Relaxed structures: La9AlSn2

In La9AlSn2, one Sn atom in 4 was replaced by As, Sb or Pb. All runs used one cell of 24 atoms, in which the atoms and the lattice relaxed.

La9AlSn2 (P4/mmm), relaxed in r2SCAN+SOC:
{"group": "P4/mmm", "cell": {"a": 5.028, "c": 15.097}, "sites": [["Al", "1c", 0.5, 0.5, 0], ["La", "1a", 0, 0, 0], ["La", "2e", 0, 0.5, 0.5], ["La", "2g", 0, 0, 0.3316], ["La", "4i", 0, 0.5, 0.164], ["Sn", "2h", 0.5, 0.5, 0.3323]]}

La9AlSn2 (P4/mmm), relaxed in HSE06:
{"group": "P4/mmm", "cell": {"a": 5.043, "c": 15.119}, "sites": [["Al", "1c", 0.5, 0.5, 0], ["La", "1a", 0, 0, 0], ["La", "2e", 0, 0.5, 0.5], ["La", "2g", 0, 0, 0.333], ["La", "4i", 0, 0.5, 0.1651], ["Sn", "2h", 0.5, 0.5, 0.3321]]}

As substituting for Sn in La9AlSn2 (P4/mmm), 1 in 4, relaxed in r2SCAN:
{"group": "I4mm", "cell": {"a": 7.058, "c": 30.002}, "sites": [["Al", "2a", 0, 0, 0.4983], ["Al", "2a", 0, 0, 0.9999], ["As", "2a", 0, 0, 0.8335], ["La", "4b", 0, 0.5, 0.1671], ["La", "4b", 0, 0.5, 0.3345], ["La", "4b", 0, 0.5, 0.4982], ["La", "8c", 0.2404, 0.2404, 0.7524], ["La", "8c", 0.2442, 0.2442, 0.9161], ["La", "8c", 0.2492, 0.2492, 0.0816], ["Sn", "2a", 0, 0, 0.1687], ["Sn", "2a", 0, 0, 0.3335], ["Sn", "2a", 0, 0, 0.6661]]}

As substituting for Sn in La9AlSn2 (P4/mmm), 1 in 4, relaxed in PBEsol:
{"group": "I4mm", "cell": {"a": 6.918, "c": 29.441}, "sites": [["Al", "2a", 0, 0, 0.4981], ["Al", "2a", 0, 0, 0.9999], ["As", "2a", 0, 0, 0.8336], ["La", "4b", 0, 0.5, 0.1663], ["La", "4b", 0, 0.5, 0.3346], ["La", "4b", 0, 0.5, 0.4988], ["La", "8c", 0.2414, 0.2414, 0.7524], ["La", "8c", 0.244, 0.244, 0.9158], ["La", "8c", 0.2493, 0.2493, 0.0819], ["Sn", "2a", 0, 0, 0.1689], ["Sn", "2a", 0, 0, 0.3336], ["Sn", "2a", 0, 0, 0.6661]]}

As substituting for Sn in La9AlSn2 (P4/mmm), 1 in 4, relaxed in r2SCAN+SOC:
{"group": "I4mm", "cell": {"a": 7.06, "c": 30.007}, "sites": [["Al", "2a", 0, 0, 0.4983], ["Al", "2a", 0, 0, 0.9999], ["As", "2a", 0, 0, 0.8334], ["La", "4b", 0, 0.5, 0.1671], ["La", "4b", 0, 0.5, 0.3345], ["La", "4b", 0, 0.5, 0.4982], ["La", "8c", 0.2404, 0.2404, 0.7524], ["La", "8c", 0.2442, 0.2442, 0.916], ["La", "8c", 0.2492, 0.2492, 0.0817], ["Sn", "2a", 0, 0, 0.1687], ["Sn", "2a", 0, 0, 0.3335], ["Sn", "2a", 0, 0, 0.6661]]}

As substituting for Sn in La9AlSn2 (P4/mmm), 1 in 4, relaxed in HSE06:
{"group": "I4mm", "cell": {"a": 7.083, "c": 30.03}, "sites": [["Al", "2a", 0, 0, 0.0001], ["Al", "2a", 0, 0, 0.4983], ["As", "2a", 0, 0, 0.8333], ["La", "4b", 0, 0.5, 0.1677], ["La", "4b", 0, 0.5, 0.334], ["La", "4b", 0, 0.5, 0.4981], ["La", "8c", 0.2416, 0.2416, 0.7524], ["La", "8c", 0.245, 0.245, 0.9155], ["La", "8c", 0.2492, 0.2492, 0.0822], ["Sn", "2a", 0, 0, 0.1684], ["Sn", "2a", 0, 0, 0.3336], ["Sn", "2a", 0, 0, 0.6662]]}

Sb substituting for Sn in La9AlSn2 (P4/mmm), 1 in 4, relaxed in r2SCAN:
{"group": "I4mm", "cell": {"a": 7.096, "c": 30.181}, "sites": [["Al", "2a", 0, 0, 0.0002], ["Al", "2a", 0, 0, 0.4995], ["La", "4b", 0, 0.5, 0.1657], ["La", "4b", 0, 0.5, 0.3343], ["La", "4b", 0, 0.5, 0.5], ["La", "8c", 0.2489, 0.2489, 0.7503], ["La", "8c", 0.2497, 0.2497, 0.0819], ["La", "8c", 0.2498, 0.2498, 0.9179], ["Sb", "2a", 0, 0, 0.8336], ["Sn", "2a", 0, 0, 0.1669], ["Sn", "2a", 0, 0, 0.3337], ["Sn", "2a", 0, 0, 0.666]]}

Sb substituting for Sn in La9AlSn2 (P4/mmm), 1 in 4, relaxed in PBEsol:
{"group": "I4mm", "cell": {"a": 6.951, "c": 29.628}, "sites": [["Al", "2a", 0, 0, 0.0002], ["Al", "2a", 0, 0, 0.4994], ["La", "4b", 0, 0.5, 0.0002], ["La", "4b", 0, 0.5, 0.1652], ["La", "4b", 0, 0.5, 0.3346], ["La", "8c", 0.2481, 0.2481, 0.7503], ["La", "8c", 0.249, 0.249, 0.9176], ["La", "8c", 0.2497, 0.2497, 0.082], ["Sb", "2a", 0, 0, 0.8337], ["Sn", "2a", 0, 0, 0.1671], ["Sn", "2a", 0, 0, 0.3337], ["Sn", "2a", 0, 0, 0.6659]]}

Sb substituting for Sn in La9AlSn2 (P4/mmm), 1 in 4, relaxed in r2SCAN+SOC:
{"group": "I4mm", "cell": {"a": 7.097, "c": 30.184}, "sites": [["Al", "2a", 0, 0, 0.0003], ["Al", "2a", 0, 0, 0.4995], ["La", "4b", 0, 0.5, 0.1658], ["La", "4b", 0, 0.5, 0.3343], ["La", "4b", 0, 0.5, 0.4999], ["La", "8c", 0.2489, 0.2489, 0.7503], ["La", "8c", 0.2497, 0.2497, 0.9179], ["La", "8c", 0.2497, 0.2497, 0.0819], ["Sb", "2a", 0, 0, 0.8336], ["Sn", "2a", 0, 0, 0.1669], ["Sn", "2a", 0, 0, 0.3337], ["Sn", "2a", 0, 0, 0.666]]}

Sb substituting for Sn in La9AlSn2 (P4/mmm), 1 in 4, relaxed in HSE06:
{"group": "I4mm", "cell": {"a": 7.119, "c": 30.208}, "sites": [["Al", "2a", 0, 0, 0.0004], ["Al", "2a", 0, 0, 0.4994], ["La", "4b", 0, 0.5, 0.1666], ["La", "4b", 0, 0.5, 0.3338], ["La", "4b", 0, 0.5, 0.4995], ["La", "8c", 0.2484, 0.2484, 0.7505], ["La", "8c", 0.2497, 0.2497, 0.0824], ["La", "8c", 0.2497, 0.2497, 0.9172], ["Sb", "2a", 0, 0, 0.8336], ["Sn", "2a", 0, 0, 0.1669], ["Sn", "2a", 0, 0, 0.3338], ["Sn", "2a", 0, 0, 0.6659]]}

Pb substituting for Sn in La9AlSn2 (P4/mmm), 1 in 4, relaxed in r2SCAN:
{"group": "I4mm", "cell": {"a": 7.117, "c": 30.23}, "sites": [["Al", "2a", 0, 0, 0.0001], ["Al", "2a", 0, 0, 0.5001], ["La", "4b", 0, 0.5, 0.0003], ["La", "4b", 0, 0.5, 0.1656], ["La", "4b", 0, 0.5, 0.3341], ["La", "8c", 0.2466, 0.2466, 0.2494], ["La", "8c", 0.2478, 0.2478, 0.4186], ["La", "8c", 0.2499, 0.2499, 0.582], ["Pb", "2a", 0, 0, 0.8338], ["Sn", "2a", 0, 0, 0.1658], ["Sn", "2a", 0, 0, 0.3339], ["Sn", "2a", 0, 0, 0.6662]]}

Pb substituting for Sn in La9AlSn2 (P4/mmm), 1 in 4, relaxed in PBEsol:
{"group": "I4mm", "cell": {"a": 6.97, "c": 29.703}, "sites": [["Al", "2a", 0, 0, 0.0001], ["Al", "2a", 0, 0, 0.5002], ["La", "4b", 0, 0.5, 0.0004], ["La", "4b", 0, 0.5, 0.1648], ["La", "4b", 0, 0.5, 0.3349], ["La", "8c", 0.2475, 0.2475, 0.2494], ["La", "8c", 0.2482, 0.2482, 0.4185], ["La", "8c", 0.2499, 0.2499, 0.5821], ["Pb", "2a", 0, 0, 0.8337], ["Sn", "2a", 0, 0, 0.1659], ["Sn", "2a", 0, 0, 0.3338], ["Sn", "2a", 0, 0, 0.6663]]}

Pb substituting for Sn in La9AlSn2 (P4/mmm), 1 in 4, relaxed in r2SCAN+SOC:
{"group": "I4mm", "cell": {"a": 7.114, "c": 30.246}, "sites": [["Al", "2a", 0, 0, 0.0001], ["Al", "2a", 0, 0, 0.5], ["La", "4b", 0, 0.5, 0.0003], ["La", "4b", 0, 0.5, 0.1654], ["La", "4b", 0, 0.5, 0.3343], ["La", "8c", 0.2467, 0.2467, 0.2494], ["La", "8c", 0.2479, 0.2479, 0.4186], ["La", "8c", 0.2499, 0.2499, 0.582], ["Pb", "2a", 0, 0, 0.8337], ["Sn", "2a", 0, 0, 0.1659], ["Sn", "2a", 0, 0, 0.3338], ["Sn", "2a", 0, 0, 0.6663]]}

Pb substituting for Sn in La9AlSn2 (P4/mmm), 1 in 4, relaxed in HSE06:
{"group": "I4mm", "cell": {"a": 7.14, "c": 30.282}, "sites": [["Al", "2a", 0, 0, 0.0001], ["Al", "2a", 0, 0, 0.5001], ["La", "4b", 0, 0.5, 0.0003], ["La", "4b", 0, 0.5, 0.1662], ["La", "4b", 0, 0.5, 0.3335], ["La", "8c", 0.2471, 0.2471, 0.2494], ["La", "8c", 0.2479, 0.2479, 0.4181], ["La", "8c", 0.2499, 0.2499, 0.5825], ["Pb", "2a", 0, 0, 0.8339], ["Sn", "2a", 0, 0, 0.1658], ["Sn", "2a", 0, 0, 0.3339], ["Sn", "2a", 0, 0, 0.666]]}
